Relaxed structures: SnGeO4

Films of SnGeO4 with (110) faces were cut to different thicknesses. Each has the bulk's composition, and bare surfaces. Indices refer to the conventional cell of the ordered crystal (I41md). On the tetragonal axes of the simpler crystal in which Ge and Sn aren't told apart, (110) is of the type {100}. The in-plane lattice was held at the bulk's, and all atoms relaxed.

The (110) surface of SnGeO4 (I41md), 9.4 Å film, relaxed in PBE (VASP):
24
Lattice="5.5987 0 0 -2.2206 5.1395 0 0 0 21.8262" pbc="T T F"
O 3.15 1.824 6.427
O -0.946 4.157 6.36
Sn 2.705 0.068 7.343
Ge 4.367 2.708 7.458
O 0.529 3.214 8.119
O 4.475 0.796 8.295
O 1.523 0.69 8.888
O 3.36 3.429 8.875
Ge 5.522 0.056 9.72
Sn 1.633 2.586 9.737
O -0.019 1.724 10.609
O 1.79 4.446 10.638
O 2.78 1.724 11.217
O -1.009 4.446 11.188
Ge 2.723 0.056 12.107
Sn 4.432 2.586 12.089
O 4.322 0.69 12.938
O 0.561 3.429 12.951
O 1.675 0.796 13.531
O 3.328 3.214 13.708
Ge 1.568 2.708 14.368
Sn 5.504 0.068 14.483
O 0.351 1.824 15.4
O 1.853 4.157 15.467
